Relaxed structures: Li2SrSiO4

In Li2SrSiO4, every Li atom was replaced by Na or K. Each began in the structure of Li2SrSiO4, and the atoms and the lattice relaxed within its symmetry.

Li2SrSiO4 (I-42m), relaxed in HSE06 (VASP):
{"group": "I-42m", "cell": {"a": 5.161, "c": 6.701}, "sites": [["Li", "4d", 0, 0.5, 0.25], ["O", "8i", 0.1832, 0.1832, 0.358], ["Si", "2b", 0, 0, 0.5], ["Sr", "2a", 0, 0, 0]]}

Li2SrSiO4 (I-42m), relaxed in PBEsol (VASP):
{"group": "I-42m", "cell": {"a": 5.165, "c": 6.637}, "sites": [["Li", "4d", 0, 0.5, 0.25], ["O", "8i", 0.1846, 0.1846, 0.3559], ["Si", "2b", 0, 0, 0.5], ["Sr", "2a", 0, 0, 0]]}

Li2SrSiO4 (I-42m), relaxed in SOGGA11 (VASP):
{"group": "I-42m", "cell": {"a": 5.118, "c": 6.967}, "sites": [["Li", "4d", 0, 0.5, 0.25], ["O", "8i", 0.1843, 0.1843, 0.3606], ["Si", "2b", 0, 0, 0.5], ["Sr", "2a", 0, 0, 0]]}

Li2SrSiO4 (I-42m), relaxed in SCAN (VASP):
{"group": "I-42m", "cell": {"a": 5.16, "c": 6.651}, "sites": [["Li", "4d", 0, 0.5, 0.25], ["O", "8i", 0.1832, 0.1832, 0.3568], ["Si", "2b", 0, 0, 0.5], ["Sr", "2a", 0, 0, 0]]}

Li2SrSiO4 (I-42m), relaxed in AM05 (SIESTA):
{"group": "I-42m", "cell": {"a": 5.186, "c": 6.662}, "sites": [["Li", "4d", 0, 0.5, 0.25], ["O", "8i", 0.1844, 0.1844, 0.3557], ["Si", "2b", 0, 0, 0.5], ["Sr", "2a", 0, 0, 0]]}

Na2SrSiO4 (I-42m), relaxed in PBEsol (VASP):
{"group": "I-42m", "cell": {"a": 5.686, "c": 6.479}, "sites": [["Na", "4d", 0, 0.5, 0.25], ["O", "8i", 0.1696, 0.1696, 0.3548], ["Si", "2b", 0, 0, 0.5], ["Sr", "2a", 0, 0, 0]]}

Na2SrSiO4 (I-42m), relaxed in r2SCAN (VASP):
{"group": "I-42m", "cell": {"a": 5.648, "c": 6.552}, "sites": [["Na", "4d", 0, 0.5, 0.25], ["O", "8i", 0.1702, 0.1702, 0.358], ["Si", "2b", 0, 0, 0.5], ["Sr", "2a", 0, 0, 0]]}

Na2SrSiO4 (I-42m), relaxed in SOGGA11 (VASP) (doubtful: it relaxed to a cell whose proportions differ from the given one's by over 8%):
{"group": "I-42m", "cell": {"a": 6.099, "c": 6.458}, "sites": [["Na", "4d", 0, 0.5, 0.25], ["O", "8i", 0.1553, 0.1553, 0.3489], ["Si", "2b", 0, 0, 0.5], ["Sr", "2a", 0, 0, 0]]}

Na2SrSiO4 (I-42m), relaxed in SCAN (VASP):
{"group": "I-42m", "cell": {"a": 5.638, "c": 6.517}, "sites": [["Na", "4d", 0, 0.5, 0.25], ["O", "8i", 0.1702, 0.1702, 0.3576], ["Si", "2b", 0, 0, 0.5], ["Sr", "2a", 0, 0, 0]]}

Na2SrSiO4 (I-42m), relaxed in AM05 (SIESTA):
{"group": "I-42m", "cell": {"a": 5.721, "c": 6.486}, "sites": [["Na", "4d", 0, 0.5, 0.25], ["O", "8i", 0.1686, 0.1686, 0.3536], ["Si", "2b", 0, 0, 0.5], ["Sr", "2a", 0, 0, 0]]}

K2SrSiO4 (I-42m), unstable to distortion according to a learned potential, relaxed in PBEsol (VASP):
{"group": "I-42m", "cell": {"a": 6.534, "c": 6.235}, "sites": [["K", "4d", 0, 0.5, 0.25], ["O", "8i", 0.1432, 0.1432, 0.339], ["Si", "2b", 0, 0, 0.5], ["Sr", "2a", 0, 0, 0]]}

K2SrSiO4 (I-42m), unstable to distortion according to a learned potential, relaxed in r2SCAN (VASP):
{"group": "I-42m", "cell": {"a": 6.543, "c": 6.263}, "sites": [["K", "4d", 0, 0.5, 0.25], ["O", "8i", 0.1426, 0.1426, 0.3415], ["Si", "2b", 0, 0, 0.5], ["Sr", "2a", 0, 0, 0]]}

K2SrSiO4 (I-42m), unstable to distortion according to a learned potential, relaxed in SOGGA11 (VASP):
{"group": "I-42m", "cell": {"a": 7.134, "c": 6.276}, "sites": [["K", "4d", 0, 0.5, 0.25], ["O", "8i", 0.1306, 0.1306, 0.3375], ["Si", "2b", 0, 0, 0.5], ["Sr", "2a", 0, 0, 0]]}

K2SrSiO4 (I-42m), unstable to distortion according to a learned potential, relaxed in SCAN (VASP):
{"group": "I-42m", "cell": {"a": 6.521, "c": 6.254}, "sites": [["K", "4d", 0, 0.5, 0.25], ["O", "8i", 0.1429, 0.1429, 0.3416], ["Si", "2b", 0, 0, 0.5], ["Sr", "2a", 0, 0, 0]]}

K2SrSiO4 (I-42m), unstable to distortion according to a learned potential, relaxed in AM05 (SIESTA):
{"group": "I-42m", "cell": {"a": 6.543, "c": 6.255}, "sites": [["K", "4d", 0, 0.5, 0.25], ["O", "8i", 0.1435, 0.1435, 0.3387], ["Si", "2b", 0, 0, 0.5], ["Sr", "2a", 0, 0, 0]]}
